Computed properties of MgVO2 (C2/m)

The starting structure is a calculated one from the Open Quantum Materials Database.

Our DFT code relaxed the cell in PBEsol, with our DFT code's soft PAW datasets, plane waves to 420 eV, Gaussian smearing of 0.02 eV. That geometry also served for LDA+U (Quantum ESPRESSO; U = 3.75 eV on V 3d with atomic projectors). A copy was also relaxed with the hybrid HSE06 (VASP).

Computing times, on virtual CPUs of a shared AMD EPYC server
Method | k-points | One run
PBEsol (our DFT code) | 8×5×5 | 40 s on 1 CPU
LDA+U (Quantum ESPRESSO) | 8×5×5 | not given
r2SCAN (VASP) | 8×5×5 | not given
MS-PBEl (VASP) | 8×5×5 | not given
Hartree-Fock (VASP) | 5×3×3 | not given
HSE06 (VASP) | 5×3×3 | not given
PBEsol+DMFT (w2dynamics) | 14×14×14 | not given
One run is the wall time to compute the 8-atom cell from scratch, at fixed geometry with those k-points, plus any analysis of its bands, orbitals and charges, which differs between methods. Semilocal runs correct the energies, forces and stresses of HSE06 (VASP) for a coarse k-mesh, and a single run's time leaves them out. DMFT's k-points and times are for primitive cells, which can have fewer atoms, and one run covers its bands and all the iterations of its loop.

The HSE06 k-mesh is coarse, which can put its gap about 0.1 eV off. Bulk MgVO2 was computed with one antiparallel order, which can lower its symmetry. At its relaxed geometry under PBEsol, the parallel order ends about 240 meV per magnetic atom higher, and no other order was tried.

Method | Band gap (eV) | Formation energy (eV/atom) | Volume per atom (Å³) | Bulk modulus (GPa)
PBEsol | 0.02 | −2.211 | 9.29 | 164
HSE06 | 2.85 | −2.703 | 9.61 | n/a
LDA+U | 2.14 | n/a | n/a | n/a

Hartree-Fock typically makes a semiconductor's gap 5.9 eV too wide. Hartree-Fock in the program VASP disagrees on the band gap, giving 13.86 eV. Local-orbital LDA in the program CP2K has no result, as it didn't converge within the allowed steps. Dynamical mean-field theory (PBEsol+DMFT in w2dynamics; U = 5.8 eV and J = 0.64 eV on V d; a static U of 8 eV on O p) describes the paramagnet at 600 K. Such results depend on U and J, and a gap is typically 0.6 eV off. The paramagnet is an insulator, whose states are 92% V d just below the gap and 91% just above. It has a gap of about 2.3 eV and unscreened d moments of up to 2.9 μB.

At 0 K, PBEsol finds it unstable, with imaginary vibration at the zone centre (down to 139i cm⁻¹), though r2SCAN in the program VASP finds no imaginary vibration at the zone centre.

The crystal is monoclinic (C2/m). Its 8-atom cell in extended XYZ format, in Å:
8
Lattice="1.501 2.5999 0 -4.272 2.4665 0.0448 -1.46 0.8429 5.0321" pbc="T T T"
O -4.314 2.49 3.865
O -1.418 0.819 1.212
O -1.427 2.557 3.843
O -2.804 3.352 1.234
Mg 0 0 0
Mg -1.385 2.533 0.022
V 0.021 1.721 2.516
V -2.866 1.655 2.538